Nb3Sn2S5Se5 (P3m1)

This crystal was derived from Hf3Sn2S5Se5 (P3m1; itself made from HfS2 by substitution) by replacing Hf by Nb.

Structure relaxed by r2SCAN+D3(BJ) in a DFT program. Relaxed separately: the hybrid HSE06+D3(BJ) and rVV10.

Computing times, on virtual CPUs of a shared AMD EPYC server
Method | k-points | One run
r2SCAN+D3(BJ) | 9×9×1 | 88 s on 1 CPU
rVV10 | 9×9×1 | 52 s on 1 CPU
r2SCAN+rVV10 | 9×9×1 | 86 s on 1 CPU
HSE06+D3(BJ) | 9×9×1 | 2 min on 6 CPUs
One run is the wall time to compute the 15-atom cell from scratch, at fixed geometry with those k-points, plus any analysis of its bands, orbitals and charges, which differs between methods.

The formation energy's elemental references include the S8 molecule. HSE06+D3(BJ): In tests on layered crystals, this functional made a layer's own lattice about 1% too small, and put the layers about 3% too close. HSE06+D3(BJ) tends to make a metal's bands too wide and its moments too large, so a GGA is often nearer to measurement. The density of states is a broadened average over interpolated bands, and can be 20% or more from the value at the Fermi level itself.

Formation energy (eV/atom): r2SCAN+D3(BJ) gives −0.819, HSE06+D3(BJ) gives −0.791, rVV10 gives −0.681
Volume per atom (Å³): r2SCAN+D3(BJ) gives 22.17, HSE06+D3(BJ) gives 20.54, rVV10 gives 22.89
Bulk modulus (GPa): rVV10 gives 41
Density of states within 0.4 eV of E_F (states/eV per atom): r2SCAN+D3(BJ) gives 0.38, HSE06+D3(BJ) gives 0.31, rVV10 gives 0.44

It has no band gap in r2SCAN+D3(BJ), and the states at the Fermi level are mainly Nb d. It has none in HSE06+D3(BJ) either.

At 0 K, r2SCAN+D3(BJ) finds no imaginary vibration at the zone centre.

The crystal is trigonal, P3m1 (No. 156), with a = 3.566 Å, c = 30.197 Å. Its sites are S 1c (2/3, 1/3, 0.1446), 1b (1/3, 2/3, 0.0489), 1c (2/3, 1/3, 0.3474), 1c (2/3, 1/3, 0.9535), 1b (1/3, 2/3, 0.8579); Se 1b (1/3, 2/3, 0.2491), 1c (2/3, 1/3, 0.5463), 1b (1/3, 2/3, 0.4483), 1c (2/3, 1/3, 0.7534), 1b (1/3, 2/3, 0.6528); Sn 1a (0, 0, 0.1943), 1a (0, 0, 0.8083); Nb 1a (0, 0, 0.0013), 1a (0, 0, 0.3944), 1a (0, 0, 0.5995).